Relaxed structures: Hf2ZrTi2S10

In Hf2ZrTi2S10, one S atom in 30 (site 8 of 10) was replaced by Cl or Br. All runs used one cell of 45 atoms, in which the atoms and the lattice relaxed.

Cl substituting for S (site 8 of 10) in Hf2ZrTi2S10 (P3m1), 1 in 30, spin-polarized, relaxed in r2SCAN+rVV10:
{"group": "P31m", "cell": {"a": 6.156, "c": 29.098}, "sites": [["Cl", "1a", 0, 0, 0.6518], ["Hf", "3c", 0, 0.6497, 0.5984], ["Hf", "3c", 0, 0.6667, 0.8048], ["S", "1a", 0, 0, 0.0497], ["S", "1a", 0, 0, 0.2432], ["S", "1a", 0, 0, 0.4473], ["S", "1a", 0, 0, 0.8551], ["S", "2b", "1/3", "2/3", 0.0497], ["S", "2b", "1/3", "2/3", 0.2432], ["S", "2b", "1/3", "2/3", 0.4474], ["S", "2b", "1/3", "2/3", 0.6508], ["S", "2b", "1/3", "2/3", 0.8551], ["S", "3c", 0, 0.3262, 0.5489], ["S", "3c", 0, 0.3333, 0.1505], ["S", "3c", 0, 0.3333, 0.957], ["S", "3c", 0, "1/3", 0.3443], ["S", "3c", 0, 0.3335, 0.7539], ["Ti", "3c", 0, 0.6667, 0.1967], ["Ti", "3c", 0, 0.6667, 0.0035], ["Zr", "3c", 0, 0.6666, 0.3955]]}

Cl substituting for S (site 8 of 10) in Hf2ZrTi2S10 (P3m1), 1 in 30, spin-polarized, relaxed in rVV10:
{"group": "P31m", "cell": {"a": 6.215, "c": 28.967}, "sites": [["Cl", "1a", 0, 0, 0.3473], ["Hf", "3c", 0, 0.3333, 0.1952], ["Hf", "3c", 0, 0.3514, 0.4017], ["S", "1a", 0, 0, 0.144], ["S", "1a", 0, 0, 0.5521], ["S", "1a", 0, 0, 0.7562], ["S", "1a", 0, 0, 0.9495], ["S", "2b", "1/3", "2/3", 0.144], ["S", "2b", "1/3", "2/3", 0.3483], ["S", "2b", "1/3", "2/3", 0.552], ["S", "2b", "1/3", "2/3", 0.7562], ["S", "2b", "1/3", "2/3", 0.9495], ["S", "3c", 0, 0.6665, 0.247], ["S", "3c", 0, 0.6667, 0.0436], ["S", "3c", 0, 0.6667, 0.8503], ["S", "3c", 0, 0.6667, 0.6565], ["S", "3c", 0, 0.6744, 0.4519], ["Ti", "3c", 0, 0.3333, 0.9964], ["Ti", "3c", 0, 0.3333, 0.8033], ["Zr", "3c", 0, 0.3334, 0.6045]]}

Br substituting for S (site 8 of 10) in Hf2ZrTi2S10 (P3m1), 1 in 30, spin-polarized, relaxed in r2SCAN+rVV10:
{"group": "P31m", "cell": {"a": 6.164, "c": 29.177}, "sites": [["Br", "1a", 0, 0, 0.6562], ["Hf", "3c", 0, 0.6486, 0.5965], ["Hf", "3c", 0, 0.6668, 0.8064], ["S", "1a", 0, 0, 0.0502], ["S", "1a", 0, 0, 0.2429], ["S", "1a", 0, 0, 0.4461], ["S", "1a", 0, 0, 0.8565], ["S", "2b", "1/3", "2/3", 0.0502], ["S", "2b", "1/3", "2/3", 0.2429], ["S", "2b", "1/3", "2/3", 0.4462], ["S", "2b", "1/3", "2/3", 0.6487], ["S", "2b", "1/3", "2/3", 0.8565], ["S", "3c", 0, 0.3249, 0.5474], ["S", "3c", 0, 0.3333, 0.9578], ["S", "3c", 0, 0.3333, 0.1506], ["S", "3c", 0, "1/3", 0.3435], ["S", "3c", 0, 0.334, 0.7556], ["Ti", "3c", 0, 0.6667, 0.1966], ["Ti", "3c", 0, 0.6667, 0.0042], ["Zr", "3c", 0, 0.6666, 0.3945]]}

Br substituting for S (site 8 of 10) in Hf2ZrTi2S10 (P3m1), 1 in 30, spin-polarized, relaxed in rVV10:
{"group": "P31m", "cell": {"a": 6.222, "c": 29.06}, "sites": [["Br", "1a", 0, 0, 0.3427], ["Hf", "3c", 0, 0.3332, 0.1936], ["Hf", "3c", 0, 0.3526, 0.4036], ["S", "1a", 0, 0, 0.1427], ["S", "1a", 0, 0, 0.5533], ["S", "1a", 0, 0, 0.7565], ["S", "1a", 0, 0, 0.949], ["S", "2b", "1/3", "2/3", 0.1427], ["S", "2b", "1/3", "2/3", 0.3503], ["S", "2b", "1/3", "2/3", 0.5532], ["S", "2b", "1/3", "2/3", 0.7565], ["S", "2b", "1/3", "2/3", 0.949], ["S", "3c", 0, 0.6658, 0.2452], ["S", "3c", 0, 0.6667, 0.8502], ["S", "3c", 0, 0.6667, 0.0427], ["S", "3c", 0, 0.6667, 0.6573], ["S", "3c", 0, 0.6759, 0.4535], ["Ti", "3c", 0, 0.3333, 0.9956], ["Ti", "3c", 0, 0.3333, 0.8035], ["Zr", "3c", 0, 0.3334, 0.6056]]}
